Cd2Zn6S7Se (P3m1)

The starting structure is that of ZnS (P6_3mc), with 1/4 of the Zn replaced by Cd and 1/8 of the S replaced by Se in one ordered arrangement.

Method
The geometry is from PBEsol (Quantum ESPRESSO, 45 Ry cutoff) under symmetry constraints. Single-point runs followed with the hybrid HSE06@PBE (GPAW). Values from the machine-learned potential PET-OMAD-S follow a separate relaxation.

Computing times, on virtual CPUs of a shared server
Method | k-points | One run
PBEsol (Quantum ESPRESSO) | 8×8×1 | 3.5 min on 8 CPUs
HSE06@PBE (GPAW) | 5×5×1 | not given
PET-OMAD-S | n/a | under 1 s on 1 CPU
One run is the wall time to compute the 16-atom cell from scratch, at fixed geometry with those k-points, plus any analysis of its bands, orbitals and charges, which differs between methods.

The formation energy's elemental references include the S8 molecule.

Structure
The crystal is trigonal (P3m1). Its primitive cell in fractional coordinates:
a, b, c = 3.876, 3.876, 25.621 Å; α, β, γ = 90°, 90°, 120°
S 0 0 0.4115
S 0.3333 0.6667 0.036
S 0.6667 0.3333 0.7679
S 0.3333 0.6667 0.6489
S 0.6667 0.3333 0.1742
S 0.6667 0.3333 0.5302
S 0.3333 0.6667 0.2927
Zn 0.6667 0.3333 0.2644
Zn 0.6667 0.3333 0.8579
Zn 0.3333 0.6667 0.7394
Zn 0.6667 0.3333 0.6206
Zn 0 0 0.502
Zn 0.3333 0.6667 0.3832
Se 0 0 0.8929
Cd 0 0 0.9945
Cd 0.3333 0.6667 0.1332

Stability
At 0 K, PET-OMAD-S finds no imaginary vibration in a supercell of 64 atoms.

Properties
Property | PBEsol | HSE06@PBE | PET-OMAD-S
Band gap (eV) | 1.26 | 2.37 | n/a
Formation energy (eV/atom) | −0.735 | n/a | −0.741
Volume per atom (Å³) | 20.84 | n/a | 20.91
Bulk modulus (GPa) | n/a | n/a | 69

In PBEsol the gap is direct; the valence edge is mainly S p; the conduction edge is mainly Zn s and S s.